Trigonal AuBiTe2 from first principles

This crystal was modelled from CuBiTe2 (P3m1; itself made from CdTe by substitution) by replacing Cu by Au.

How was it computed?
PBE: plane-wave DFT (GPAW), gave the structure
PET-OMat-S: machine-learned potential, relaxed for itself

Computing times, on virtual CPUs of a shared server
Method | k-points | One run
PBE (GPAW) | 9×9×4 | 90 s on 2 CPUs
MS2 (VASP) | 9×9×4 | not given
HSE06 (VASP) | 5×5×3 | not given
PET-OMat-S | n/a | under 1 s on 1 CPU
One run is the wall time to compute the 4-atom cell from scratch, at fixed geometry with those k-points, plus any analysis of its bands, orbitals and charges, which differs between methods.

A machine-learned potential finds that this structure, once disturbed, distorts and gains at least 86 meV per atom. The density of states is a broadened average over interpolated bands, and can be 20% or more from the value at the Fermi level itself. The Fermi velocity is from interpolated bands, which at times puts it 10 to 20% too low.

Where are the atoms?
The crystal is trigonal (P3m1). Its primitive cell in extended XYZ format, in Å:
4
Lattice="4.6885 0 0 -2.3442 4.0603 0 0 0 7.873" pbc="T T T"
Au 0 2.707 7.594
Te 0 2.707 2.658
Te 2.344 1.353 7.222
Bi 2.344 1.353 4.176

What does the calculation predict?
Method | Formation energy (eV/atom) | Volume per atom (Å³) | Density of states at E_F (states/eV per atom) | Mean Fermi velocity (10⁵ m/s)
PBE | −0.011 | 37.47 | 0.27 | 4.1
PET-OMat-S | −0.015 | 37.86 | n/a | n/a

It has no band gap in PBE, and the states at the Fermi level are mainly Te p and Bi p.

What is known of its stability?
At 0 K, PET-OMat-S finds a vibration that is very soft or unstable.